Relaxed structures: BP

In BP at 3 GPa, every B atom was replaced by Al or Ga. Each began in the structure of BP, and the atoms and the lattice relaxed at 3 GPa within its symmetry.

BP (P63/mmc), at 3 GPa, relaxed in LDA (ABINIT):
{"group": "P6_3/mmc", "cell": {"a": 3.162, "c": 6.549}, "sites": [["B", "2b", 0, 0, 0.25], ["P", "2d", "1/3", "2/3", 0.75]]}

AlP (P63/mmc), at 3 GPa, relaxed in rev-vdW-DF2 (VASP):
{"group": "P6_3/mmc", "cell": {"a": 3.918, "c": 6.448}, "sites": [["Al", "2b", 0, 0, 0.25], ["P", "2d", "1/3", "2/3", 0.75]]}

AlP (P63/mmc), at 3 GPa, relaxed in LDA (ABINIT):
{"group": "P6_3/mmc", "cell": {"a": 3.881, "c": 6.241}, "sites": [["Al", "2b", 0, 0, 0.25], ["P", "2d", "1/3", "2/3", 0.75]]}

GaP (P63/mmc), at 3 GPa, relaxed in rev-vdW-DF2 (VASP) (doubtful):
{"group": "P6_3/mmc", "cell": {"a": 3.881, "c": 6.646}, "sites": [["Ga", "2b", 0, 0, 0.25], ["P", "2d", "1/3", "2/3", 0.75]]}

GaP (P63/mmc), at 3 GPa, relaxed in LDA (ABINIT):
{"group": "P6_3/mmc", "cell": {"a": 3.834, "c": 6.304}, "sites": [["Ga", "2b", 0, 0, 0.25], ["P", "2d", "1/3", "2/3", 0.75]]}
